Relaxed structures: Sc2Ga2AlN5

One point defect at a time was put into Sc2Ga2AlN5: Al-on-Sc antisite; Sc-on-Ga antisite; O interstitial. The perfect cell has 30 atoms. Its lattice was held, and the atoms relaxed.

Sc2Ga2AlN5 (C2/m), relaxed in HSE06:
{"group": "C2/m", "cell": {"a": 10.024, "b": 3.028, "c": 7.43, "beta": 118.05}, "sites": [["Al", "2a", 0, 0, 0], ["Ga", "4i", 0.0967, 0.5, 0.3889], ["N", "2c", 0, 0, 0.5], ["N", "4i", 0.0931, 0.5, 0.9043], ["N", "4i", 0.19, 0, 0.298], ["Sc", "4i", 0.1989, 0, 0.7943]]}

A neutral Al-on-Sc antisite in Sc2Ga2AlN5 (C2/m), 30-atom cell, relaxed in HSE06:
30
Lattice="-5.0119 -4.5413 -0.0584 5.0119 -4.5413 0.0584 -3.57 0 6.5157" pbc="T T T"
Al 0.027 -6.023 0.004
Al 0.027 -3.06 0.004
Al 4.99 -4.541 0.064
N -1.279 -4.541 0.598
N -1.304 -7.629 0.657
N -1.304 -1.454 0.657
Sc -2.724 -6.085 1.315
Sc -2.724 -2.997 1.315
Al 2.291 -4.541 1.368
N 0.895 -5.992 1.944
N -4.152 -4.541 1.949
N 0.895 -3.091 1.944
Ga -0.445 -7.574 2.532
Ga -0.402 -4.541 2.531
Ga -0.445 -1.508 2.532
N 3.164 -4.541 3.225
N -1.766 -6.054 3.259
N -1.766 -3.029 3.259
Ga -3.17 -7.578 3.941
Ga -3.174 -4.541 3.915
Ga -3.17 -1.505 3.941
N -4.405 -6.051 4.56
N 0.596 -4.541 4.63
N -4.405 -3.031 4.56
Sc -5.877 -4.541 5.127
Sc -0.846 -6.044 5.221
Sc -0.846 -3.039 5.221
N -2.301 -7.567 5.909
N -2.301 -1.515 5.909
N -2.255 -4.541 5.987

A neutral Al-on-Sc antisite in Sc2Ga2AlN5 (C2/m), 30-atom cell, relaxed in PBEsol:
30
Lattice="-5.0042 -4.5447 -0.0607 5.0042 -4.5447 0.0607 -3.5614 0 6.5193" pbc="T T T"
Al 0.02 -6.033 0.005
Al 0.02 -3.057 0.005
Al 4.988 -4.545 0.068
N -1.287 -4.545 0.593
N -1.302 -7.631 0.653
N -1.302 -1.458 0.653
Sc -2.718 -6.087 1.314
Sc -2.718 -3.002 1.314
Al 2.292 -4.545 1.363
N 0.892 -5.995 1.944
N -4.143 -4.545 1.941
N 0.892 -3.094 1.944
Ga -0.438 -7.577 2.541
Ga -0.406 -4.545 2.541
Ga -0.438 -1.512 2.541
N 3.16 -4.545 3.224
N -1.763 -6.056 3.262
N -1.763 -3.033 3.262
Ga -3.161 -7.582 3.939
Ga -3.162 -4.545 3.918
Ga -3.161 -1.507 3.939
N -4.397 -6.056 4.564
N 0.597 -4.545 4.637
N -4.397 -3.033 4.564
Sc -5.87 -4.545 5.127
Sc -0.844 -6.049 5.225
Sc -0.844 -3.041 5.225
N -2.288 -7.573 5.915
N -2.288 -1.516 5.915
N -2.246 -4.545 5.995

A neutral Al-on-Sc antisite in Sc2Ga2AlN5 (C2/m), 30-atom cell, relaxed in r2SCAN:
30
Lattice="-5.0249 -4.5517 -0.0619 5.0249 -4.5517 0.0619 -3.5749 0 6.5366" pbc="T T T"
Al 0.027 -6.036 0
Al 0.027 -3.068 0
Al 5.001 -4.552 0.062
N -1.279 -4.552 0.598
N -1.305 -7.649 0.66
N -1.305 -1.455 0.66
Sc -2.73 -6.099 1.317
Sc -2.73 -3.004 1.317
Al 2.297 -4.552 1.372
N 0.896 -6.003 1.953
N -4.164 -4.552 1.96
N 0.896 -3.1 1.953
Ga -0.447 -7.59 2.535
Ga -0.407 -4.552 2.536
Ga -0.447 -1.514 2.535
N 3.172 -4.552 3.234
N -1.766 -6.067 3.269
N -1.766 -3.037 3.269
Ga -3.184 -4.552 3.919
Ga -3.176 -7.596 3.953
Ga -3.176 -1.508 3.953
N -4.404 -6.065 4.582
N -4.404 -3.038 4.582
N 0.608 -4.552 4.655
Sc -5.89 -4.552 5.14
Sc -0.846 -6.057 5.237
Sc -0.846 -3.046 5.237
N -2.304 -7.585 5.932
N -2.304 -1.518 5.932
N -2.254 -4.552 6.017

A neutral Al-on-Sc antisite in Sc2Ga2AlN5 (C2/m), 30-atom cell, relaxed in r2SCAN+D3(BJ):
30
Lattice="-5.0047 -4.5343 -0.0579 5.0047 -4.5343 0.0579 -3.5654 0 6.5064" pbc="T T T"
Al 0.024 -6.016 0.005
Al 0.024 -3.053 0.005
Al 4.985 -4.534 0.064
N -1.274 -4.534 0.595
N -1.299 -7.618 0.657
N -1.299 -1.451 0.657
Sc -2.719 -6.074 1.312
Sc -2.719 -2.995 1.312
Al 2.288 -4.534 1.363
N 0.893 -5.98 1.942
N -4.149 -4.534 1.945
N 0.893 -3.088 1.942
Ga -0.441 -7.56 2.534
Ga -0.405 -4.534 2.536
Ga -0.441 -1.508 2.534
N 3.157 -4.534 3.214
N -1.764 -6.042 3.255
N -1.764 -3.026 3.255
Ga -3.165 -7.566 3.931
Ga -3.166 -4.534 3.907
Ga -3.165 -1.503 3.931
N -4.396 -6.042 4.552
N 0.598 -4.534 4.622
N -4.396 -3.027 4.552
Sc -5.872 -4.534 5.117
Sc -0.846 -6.035 5.214
Sc -0.846 -3.034 5.214
N -2.303 -7.556 5.901
N -2.303 -1.513 5.901
N -2.254 -4.534 5.985

A neutral Sc-on-Ga antisite in Sc2Ga2AlN5 (C2/m), 30-atom cell, relaxed in HSE06:
30
Lattice="-5.0119 -4.5413 -0.0584 5.0119 -4.5413 0.0584 -3.57 0 6.5157" pbc="T T T"
Al 0.003 -6.062 0.013
Al -5.009 -4.534 -0.046
N -1.294 -7.569 0.601
N -1.27 -4.544 0.606
N -1.27 -1.511 0.606
Sc -2.743 -6.061 1.302
Sc -2.698 -3.028 1.311
Sc 2.269 -4.536 1.361
N 0.874 -6.037 1.913
N -4.138 -4.56 1.855
N 0.836 -3.028 1.967
Ga -0.411 -4.539 2.542
Ga -0.411 -1.516 2.542
Sc -0.42 -7.569 2.619
N -1.818 -6.005 3.276
N -1.788 -3.028 3.254
N -1.818 -0.05 3.276
Ga -3.163 -7.569 3.982
Ga -3.127 -4.559 3.971
Ga -3.127 -1.496 3.971
N -4.417 -6.054 4.544
N 0.595 -4.542 4.603
N -4.424 -3.028 4.565
Sc -0.847 -6.036 5.234
Sc -5.859 -4.56 5.176
Sc -0.839 -3.028 5.189
N -2.299 -7.569 5.895
N -2.297 -4.533 5.901
N -2.297 -1.522 5.901
Al -3.572 -3.028 6.491

A neutral Sc-on-Ga antisite in Sc2Ga2AlN5 (C2/m), 30-atom cell, relaxed in PBEsol:
30
Lattice="-5.0042 -4.5447 -0.0607 5.0042 -4.5447 0.0607 -3.5614 0 6.5193" pbc="T T T"
Al 0.003 -6.069 0.014
Al -5.001 -4.536 -0.047
N -1.297 -7.574 0.604
N -1.271 -4.548 0.603
N -1.271 -1.511 0.603
Sc -2.735 -6.067 1.299
Sc -2.694 -3.03 1.311
Sc 2.269 -4.538 1.36
N 0.876 -6.047 1.912
N -4.129 -4.558 1.851
N 0.835 -3.03 1.969
Ga -0.411 -4.547 2.547
Ga -0.411 -1.512 2.547
Sc -0.421 -7.574 2.629
N -1.811 -6.009 3.276
N -1.787 -3.03 3.258
N -1.811 -0.05 3.276
Ga -3.152 -7.574 3.975
Ga -3.121 -4.56 3.964
Ga -3.121 -1.5 3.964
N -4.406 -6.059 4.55
N 0.599 -4.546 4.611
N -4.422 -3.03 4.567
Sc -0.846 -6.041 5.241
Sc -5.85 -4.564 5.18
Sc -0.836 -3.03 5.193
N -2.288 -7.574 5.901
N -2.286 -4.536 5.909
N -2.286 -1.524 5.909
Al -3.565 -3.03 6.494

A neutral Sc-on-Ga antisite in Sc2Ga2AlN5 (C2/m), 30-atom cell, relaxed in r2SCAN:
30
Lattice="-5.0249 -4.5517 -0.0619 5.0249 -4.5517 0.0619 -3.5749 0 6.5366" pbc="T T T"
Al 0.004 -6.077 0.016
Al -5.021 -4.544 -0.046
N -1.295 -7.586 0.6
N -1.27 -4.554 0.606
N -1.27 -1.515 0.606
Sc -2.749 -6.075 1.305
Sc -2.705 -3.034 1.316
Sc 2.276 -4.545 1.367
N -4.153 -4.57 1.85
N 0.872 -6.05 1.912
N 0.833 -3.034 1.972
Ga -0.412 -4.551 2.549
Ga -0.412 -1.518 2.549
Sc -0.419 -7.586 2.632
N -1.822 -6.015 3.287
N -1.793 -3.034 3.265
N -1.822 -0.054 3.287
Ga -3.166 -7.586 3.996
Ga -3.129 -4.569 3.988
Ga -3.129 -1.5 3.988
N -4.42 -6.067 4.557
N 0.605 -4.553 4.619
N -4.428 -3.034 4.578
Sc -5.87 -4.571 5.192
Sc -0.836 -3.034 5.206
Sc -0.846 -6.049 5.254
N -2.304 -7.586 5.914
N -2.302 -4.543 5.922
N -2.302 -1.526 5.922
Al -3.577 -3.034 6.512

A neutral Sc-on-Ga antisite in Sc2Ga2AlN5 (C2/m), 30-atom cell, relaxed in r2SCAN+D3(BJ):
30
Lattice="-5.0047 -4.5343 -0.0579 5.0047 -4.5343 0.0579 -3.5654 0 6.5064" pbc="T T T"
Al 0.004 -6.053 0.013
Al -5.001 -4.527 -0.045
N -1.288 -7.557 0.597
N -1.263 -4.537 0.605
N -1.263 -1.508 0.605
Sc -2.737 -6.052 1.299
Sc -2.694 -3.023 1.309
Sc 2.268 -4.528 1.357
N 0.871 -6.028 1.908
N -4.134 -4.552 1.851
N 0.831 -3.023 1.967
Ga -0.411 -4.534 2.544
Ga -0.411 -1.511 2.544
Sc -0.419 -7.557 2.622
N -1.788 -3.023 3.25
N -1.816 -5.993 3.271
N -1.816 -0.053 3.271
Ga -3.157 -7.557 3.968
Ga -3.123 -4.549 3.961
Ga -3.123 -1.496 3.961
N -4.408 -6.044 4.534
N 0.597 -4.536 4.592
N -4.415 -3.023 4.561
Sc -0.848 -6.026 5.229
Sc -5.852 -4.554 5.171
Sc -0.839 -3.023 5.182
N -2.301 -7.557 5.886
N -2.299 -4.526 5.894
N -2.299 -1.519 5.894
Al -3.568 -3.023 6.483

A neutral O interstitial in Sc2Ga2AlN5 (C2/m), 30-atom cell, relaxed in HSE06:
31
Lattice="-5.0119 -4.5413 -0.0584 5.0119 -4.5413 0.0584 -3.57 0 6.5157" pbc="T T T"
Al -0.044 -8.995 0.023
Al -0.044 -6.043 0.023
Al -0.044 -2.961 0.023
N -1.344 -7.508 0.589
N -1.315 -4.519 0.578
N -1.33 -1.467 0.627
Sc -2.744 -6.006 1.338
Sc 2.277 -4.492 1.387
Sc -2.764 -2.993 1.366
N -4.247 -4.453 1.828
N 0.804 -6.019 1.997
N 0.75 -2.964 1.962
Ga -0.38 -4.556 2.4
Ga -0.355 -1.342 2.465
Ga -0.489 -7.516 2.59
N -1.829 -8.958 3.281
N -1.829 -6.176 3.281
N -1.829 -3.719 3.281
O -1.829 -2.307 3.281
Ga -3.169 -7.516 3.971
Ga -3.303 -1.342 4.096
Ga -3.278 -4.556 4.161
N -4.462 -6.019 4.564
N -4.408 -2.964 4.599
N 0.589 -4.453 4.733
Sc -0.914 -6.006 5.223
Sc -5.935 -4.492 5.174
Sc -0.894 -2.993 5.195
N -2.328 -1.468 5.934
N -2.314 -7.508 5.972
N -2.343 -4.519 5.983

A neutral O interstitial in Sc2Ga2AlN5 (C2/m), 30-atom cell, relaxed in PBEsol:
31
Lattice="-5.0042 -4.5447 -0.0607 5.0042 -4.5447 0.0607 -3.5614 0 6.5193" pbc="T T T"
Al -0.044 -9.003 0.023
Al -0.044 -6.049 0.023
Al -0.044 -2.962 0.023
N -1.346 -7.514 0.583
N -1.314 -4.521 0.573
N -1.329 -1.467 0.622
Sc -2.731 -6.007 1.338
Sc 2.284 -4.493 1.385
Sc -2.75 -2.992 1.365
N -4.234 -4.453 1.827
N 0.81 -6.027 1.998
N 0.755 -2.965 1.964
Ga -0.369 -4.561 2.403
Ga -0.344 -1.341 2.474
Ga -0.478 -7.524 2.604
N -1.825 -8.97 3.282
N -1.825 -6.183 3.282
N -1.825 -3.736 3.282
O -1.825 -2.311 3.282
Ga -3.171 -7.524 3.961
Ga -3.305 -1.341 4.091
Ga -3.28 -4.561 4.162
N -4.459 -6.027 4.567
N -4.404 -2.965 4.601
N 0.585 -4.453 4.738
Sc -0.918 -6.007 5.227
Sc -5.934 -4.493 5.18
Sc -0.899 -2.992 5.2
N -2.32 -1.467 5.943
N -2.303 -7.514 5.981
N -2.335 -4.521 5.991

A neutral O interstitial in Sc2Ga2AlN5 (C2/m), 30-atom cell, relaxed in r2SCAN:
31
Lattice="-5.0249 -4.5517 -0.0619 5.0249 -4.5517 0.0619 -3.5749 0 6.5366" pbc="T T T"
Al -0.044 -9.014 0.023
Al -0.044 -6.058 0.023
Al -0.044 -2.963 0.023
N -1.345 -7.524 0.587
N -1.315 -4.529 0.578
N -1.331 -1.47 0.627
Sc -2.748 -6.018 1.344
Sc 2.289 -4.501 1.391
Sc -2.769 -2.999 1.372
N -4.265 -4.462 1.828
N 0.803 -6.032 2.003
N 0.749 -2.969 1.966
Ga -0.375 -4.562 2.397
Ga -0.355 -1.346 2.474
Ga -0.487 -7.534 2.599
N -1.832 -8.979 3.291
N -1.832 -6.204 3.291
N -1.832 -3.751 3.291
O -1.832 -2.31 3.291
Ga -3.176 -7.534 3.983
Ga -3.308 -1.346 4.108
Ga -3.288 -4.562 4.185
N -4.466 -6.032 4.579
N -4.412 -2.969 4.616
N 0.602 -4.462 4.754
Sc -0.915 -6.018 5.238
Sc -5.952 -4.501 5.191
Sc -0.894 -2.999 5.21
N -2.318 -7.524 5.996
N -2.348 -4.529 6.004
N -2.333 -1.47 5.955

A neutral O interstitial in Sc2Ga2AlN5 (C2/m), 30-atom cell, relaxed in r2SCAN+D3(BJ):
31
Lattice="-5.0047 -4.5343 -0.0579 5.0047 -4.5343 0.0579 -3.5654 0 6.5064" pbc="T T T"
Al -0.044 -8.982 0.023
Al -0.044 -6.035 0.023
Al -0.044 -2.955 0.023
N -1.337 -7.496 0.585
N -1.307 -4.511 0.576
N -1.322 -1.464 0.625
Sc -2.736 -5.994 1.338
Sc 2.28 -4.483 1.383
Sc -2.754 -2.987 1.366
N -4.243 -4.446 1.829
N 0.804 -6.011 1.998
N 0.749 -2.959 1.963
Ga -0.372 -4.549 2.398
Ga -0.349 -1.341 2.471
Ga -0.483 -7.507 2.594
N -1.827 -8.941 3.276
N -1.827 -6.171 3.276
N -1.827 -3.731 3.276
O -1.827 -2.297 3.276
Ga -3.17 -7.507 3.958
Ga -3.304 -1.341 4.081
Ga -3.281 -4.549 4.154
N -4.457 -6.011 4.554
N -4.403 -2.959 4.589
N 0.59 -4.446 4.723
Sc -0.917 -5.994 5.214
Sc -5.933 -4.483 5.169
Sc -0.899 -2.987 5.186
N -2.331 -1.464 5.927
N -2.316 -7.496 5.967
N -2.346 -4.511 5.976
